Crystal record: BaMgPO4F (C2/c)

BaMgPO4F was derived from CaMgPO4F (C2/c) by replacing Ca by Ba.

r2SCAN: meta-GGA DFT (our DFT code), gave the structure
HSE06: hybrid DFT (our DFT code), relaxed for itself
PBEsol: plane-wave DFT (our DFT code), relaxed for itself

Computing times, on virtual CPUs of a shared AMD EPYC server
Method | k-points | One run
r2SCAN (our DFT code) | 6×6×4 | 97 s on 1 CPU
PBEsol (our DFT code) | 6×6×4 | 72 s on 1 CPU
TM (VASP) | 6×6×4 | not given
r2SCAN+D3(BJ) (VASP) | 6×6×4 | not given
PBEsol0 (our DFT code) | 4×4×3 | 54 s on 2 CPUs
HSE06 (our DFT code) | 4×4×3 | 51 s on 2 CPUs
One run is the wall time to compute the 16-atom cell from scratch, at fixed geometry with those k-points, plus any analysis of its bands, orbitals and charges, which differs between methods. Semilocal runs correct the energies, forces and stresses of PBEsol0 (our DFT code) and HSE06 (our DFT code) for a coarse k-mesh, and a single run's time leaves them out.

A machine-learned potential finds that this structure, once disturbed, distorts and gains at least 7 meV per atom. The formation energy's elemental references include orthorhombic P. The HSE06 k-mesh is coarse, which can put its gap about 0.05 eV off.

Monoclinic, C2/c (No. 15), with a = 6.893 Å, b = 9.270 Å, c = 7.131 Å, β = 110.5°
O 8f (0.091, 0.206, 0.123), 8f (0.169, 0.402, 0.394)
F 4e (0, 0.065, 3/4)
Mg 4a (0, 0, 0)
P 4e (0, 0.304, 1/4)
Ba 4e (0, 0.658, 1/4)

Ba has 1 F at 2.57 and 6 O at 2.68 to 2.81 Å; Mg has 2 F at 1.88 and 4 O at 2.11 to 2.32 Å; P has 4 O at 1.55 Å.

Property | r2SCAN | HSE06 | PBEsol
Band gap (eV) | 5.89 | 6.96 | 5.11
Formation energy (eV/atom) | −3.177 | −3.051 | −2.991
Volume per atom (Å³) | 13.34 | 13.41 | 13.23
Mean static permittivity | 21.9 | n/a | 18.0
Bulk modulus (GPa) | n/a | 86 | 88
Harmonic-mean electron mass (m_e) | 0.462 | 0.454 | 0.450

In r2SCAN the gap is indirect; the valence edge is mainly O p. r2SCAN+D4 in our DFT code has no result, as its dispersion term jumps near this geometry.

At 0 K, r2SCAN finds no imaginary vibration at the zone centre, though HSE06 finds it unstable, with imaginary vibration at the zone centre (down to 28i cm⁻¹).